Relaxed structures: BaWO4

Biaxial strain was applied to BaWO4 in the (100) plane. Positive strain is tensile. The atoms and the rest of the lattice relaxed, so that the only stress is the imposed one.

BaWO4 (I41/a), -2% biaxial strain in the (100) plane, relaxed in HSE06 (VASP):
{"group": "C2/c", "cell": {"a": 7.959, "b": 12.462, "c": 5.546, "beta": 133.44}, "sites": [["Ba", "4e", 0, 0.1251, 0.75], ["O", "8f", 0.1263, 0.2961, 0.1448], ["O", "8f", 0.2254, 0.4552, 0.6045], ["W", "4e", 0, 0.3769, 0.25]]}

BaWO4 (I41/a), -2% biaxial strain in the (100) plane, relaxed in PBEsol (Quantum ESPRESSO):
{"group": "C2/c", "cell": {"a": 7.91, "b": 12.331, "c": 5.508, "beta": 133.37}, "sites": [["Ba", "4e", 0, 0.1254, 0.75], ["O", "8f", 0.1316, 0.2954, 0.1506], ["O", "8f", 0.2253, 0.4575, 0.6118], ["W", "4e", 0, 0.3782, 0.25]]}

BaWO4 (I41/a), -2% biaxial strain in the (100) plane, relaxed in r2SCAN (VASP):
{"group": "C2/c", "cell": {"a": 7.953, "b": 12.408, "c": 5.54, "beta": 133.38}, "sites": [["Ba", "4e", 0, 0.1251, 0.75], ["O", "8f", 0.1297, 0.2954, 0.1486], ["O", "8f", 0.2249, 0.4564, 0.6081], ["W", "4e", 0, 0.3773, 0.25]]}

BaWO4 (I41/a), -1% biaxial strain in the (100) plane, relaxed in HSE06 (VASP):
{"group": "C2/c", "cell": {"a": 7.982, "b": 12.589, "c": 5.603, "beta": 134.23}, "sites": [["Ba", "4e", 0, 0.1251, 0.75], ["O", "8f", 0.1249, 0.2964, 0.1438], ["O", "8f", 0.228, 0.4541, 0.6041], ["W", "4e", 0, 0.3759, 0.25]]}

BaWO4 (I41/a), -1% biaxial strain in the (100) plane, relaxed in PBEsol (Quantum ESPRESSO):
{"group": "C2/c", "cell": {"a": 7.929, "b": 12.457, "c": 5.564, "beta": 134.2}, "sites": [["Ba", "4e", 0, 0.1252, 0.75], ["O", "8f", 0.1305, 0.2953, 0.1494], ["O", "8f", 0.2281, 0.456, 0.6107], ["W", "4e", 0, 0.3764, 0.25]]}

BaWO4 (I41/a), -1% biaxial strain in the (100) plane, relaxed in r2SCAN (VASP):
{"group": "C2/c", "cell": {"a": 7.974, "b": 12.535, "c": 5.596, "beta": 134.2}, "sites": [["Ba", "4e", 0, 0.125, 0.75], ["O", "8f", 0.1284, 0.2955, 0.1475], ["O", "8f", 0.2277, 0.4552, 0.6076], ["W", "4e", 0, 0.376, 0.25]]}

BaWO4 (I41/a), +1% biaxial strain in the (100) plane, relaxed in HSE06 (VASP):
{"group": "C2/c", "cell": {"a": 7.98, "b": 12.843, "c": 5.602, "beta": 134.25}, "sites": [["Ba", "4e", 0, 0.3749, 0.75], ["O", "8f", 0.1217, 0.2023, 0.1387], ["O", "8f", 0.2298, 0.0474, 0.6023], ["W", "4e", 0, 0.1244, 0.25]]}

BaWO4 (I41/a), +1% biaxial strain in the (100) plane, relaxed in PBEsol (Quantum ESPRESSO):
{"group": "C2/c", "cell": {"a": 7.919, "b": 12.709, "c": 5.558, "beta": 134.21}, "sites": [["Ba", "4e", 0, 0.3749, 0.75], ["O", "8f", 0.1266, 0.2035, 0.1428], ["O", "8f", 0.2306, 0.0456, 0.6087], ["W", "4e", 0, 0.1239, 0.25]]}

BaWO4 (I41/a), +1% biaxial strain in the (100) plane, relaxed in r2SCAN (VASP):
{"group": "C2/c", "cell": {"a": 7.965, "b": 12.788, "c": 5.591, "beta": 134.21}, "sites": [["Ba", "4e", 0, 0.375, 0.75], ["O", "8f", 0.1246, 0.2032, 0.1412], ["O", "8f", 0.2301, 0.0463, 0.6056], ["W", "4e", 0, 0.1242, 0.25]]}

BaWO4 (I41/a), +2% biaxial strain in the (100) plane, relaxed in HSE06 (VASP):
{"group": "C2/c", "cell": {"a": 7.958, "b": 12.97, "c": 5.545, "beta": 133.49}, "sites": [["Ba", "4e", 0, 0.3747, 0.75], ["O", "8f", 0.1202, 0.2017, 0.1347], ["O", "8f", 0.229, 0.0482, 0.6003], ["W", "4e", 0, 0.1241, 0.25]]}

BaWO4 (I41/a), +2% biaxial strain in the (100) plane, relaxed in PBEsol (Quantum ESPRESSO):
{"group": "C2/c", "cell": {"a": 7.891, "b": 12.835, "c": 5.495, "beta": 133.41}, "sites": [["Ba", "4e", 0, 0.3747, 0.75], ["O", "8f", 0.1244, 0.2026, 0.1378], ["O", "8f", 0.2301, 0.0461, 0.607], ["W", "4e", 0, 0.1231, 0.25]]}

BaWO4 (I41/a), +2% biaxial strain in the (100) plane, relaxed in r2SCAN (VASP):
{"group": "C2/c", "cell": {"a": 7.937, "b": 12.915, "c": 5.53, "beta": 133.41}, "sites": [["Ba", "4e", 0, 0.3749, 0.75], ["O", "8f", 0.1226, 0.2025, 0.1365], ["O", "8f", 0.2294, 0.047, 0.6036], ["W", "4e", 0, 0.1237, 0.25]]}

BaWO4 (I41/a), +2% biaxial strain in the (100) plane, other dimensions held, relaxed in HSE06 (VASP):
{"group": "C2/c", "cell": {"a": 8.085, "b": 12.97, "c": 5.66, "beta": 134.43}, "sites": [["Ba", "4e", 0, 0.1252, 0.75], ["O", "8f", 0.1178, 0.2984, 0.6], ["O", "8f", 0.2294, 0.4517, 0.3599], ["W", "4e", 0, 0.3754, 0.25]]}

BaWO4 (I41/a), +2% biaxial strain in the (100) plane, other dimensions held, relaxed in PBEsol (Quantum ESPRESSO):
{"group": "C2/c", "cell": {"a": 8.029, "b": 12.835, "c": 5.621, "beta": 134.43}, "sites": [["Ba", "4e", 0, 0.1252, 0.75], ["O", "8f", 0.1223, 0.2974, 0.6054], ["O", "8f", 0.2306, 0.4535, 0.3561], ["W", "4e", 0, 0.3759, 0.25]]}

BaWO4 (I41/a), +2% biaxial strain in the (100) plane, other dimensions held, relaxed in r2SCAN (VASP):
{"group": "C2/c", "cell": {"a": 8.075, "b": 12.915, "c": 5.653, "beta": 134.43}, "sites": [["Ba", "4e", 0, 0.1252, 0.75], ["O", "8f", 0.1204, 0.2977, 0.603], ["O", "8f", 0.2299, 0.4529, 0.3575], ["W", "4e", 0, 0.3757, 0.25]]}
